Relaxed structures: WMo2Si6

Films of WMo2Si6 with (001) faces were cut to different thicknesses. Each has the bulk's composition, and bare surfaces. Indices refer to the conventional cell of the ordered crystal (Immm). On the tetragonal axes of the simpler crystal in which Mo and W aren't told apart, (001) is of the type {100}. The in-plane lattice was held at the bulk's, and all atoms relaxed.

The (001) surface of WMo2Si6 (Immm), 4.8 Å film, relaxed in PBEsol (VASP):
9
Lattice="3.1955 0 0 0 7.8206 0 0 0 16.2027" pbc="T T F"
Mo 0 0 6.624
Si 0 2.534 6.585
Si 0 5.286 6.585
Si 1.598 1.282 8.101
W 1.598 3.91 8.101
Si 1.598 6.538 8.101
Mo 0 0 9.578
Si 0 2.534 9.618
Si 0 5.286 9.618

The (001) surface of WMo2Si6 (Immm), 14.4 Å film, relaxed in PBEsol (VASP):
27
Lattice="3.1955 0 0 0 7.8206 0 0 0 25.7959" pbc="T T F"
Mo 0 0 6.635
Si 0 2.554 6.552
Si 0 5.266 6.552
Si 1.598 1.292 8.068
W 1.598 3.91 8.131
Si 1.598 6.529 8.068
Mo 0 0 9.728
Si 0 2.604 9.699
Si 0 5.216 9.699
Si 1.598 1.297 11.296
Mo 1.598 3.91 11.302
Si 1.598 6.524 11.296
W 0 0 12.898
Si 0 2.619 12.898
Si 0 5.202 12.898
Si 1.598 1.297 14.5
Mo 1.598 3.91 14.494
Si 1.598 6.524 14.5
Mo 0 0 16.068
Si 0 2.604 16.097
Si 0 5.216 16.097
Si 1.598 1.292 17.728
W 1.598 3.91 17.665
Si 1.598 6.529 17.728
Mo 0 0 19.161
Si 0 2.554 19.244
Si 0 5.266 19.244

The (001) surface of WMo2Si6 (Immm), 19.2 Å film, relaxed in PBEsol (VASP):
36
Lattice="3.1955 0 0 0 7.8206 0 0 0 30.5925" pbc="T T F"
Mo 0 0 6.639
Si 0 2.555 6.552
Si 0 5.266 6.552
Si 1.598 1.293 8.068
W 1.598 3.91 8.134
Si 1.598 6.528 8.068
Mo 0 0 9.732
Si 0 2.604 9.697
Si 0 5.217 9.697
Si 1.598 1.295 11.295
Mo 1.598 3.91 11.303
Si 1.598 6.526 11.295
W 0 0 12.905
Si 0 2.619 12.89
Si 0 5.202 12.89
Si 1.598 1.297 14.502
Mo 1.598 3.91 14.498
Si 1.598 6.524 14.502
Mo 0 0 16.095
Si 0 2.614 16.091
Si 0 5.207 16.091
Si 1.598 1.291 17.703
W 1.598 3.91 17.687
Si 1.598 6.529 17.703
Mo 0 0 19.29
Si 0 2.615 19.297
Si 0 5.205 19.297
Si 1.598 1.307 20.896
Mo 1.598 3.91 20.86
Si 1.598 6.514 20.896
W 0 0 22.459
Si 0 2.618 22.525
Si 0 5.203 22.525
Si 1.598 1.356 24.04
Mo 1.598 3.91 23.954
Si 1.598 6.465 24.04
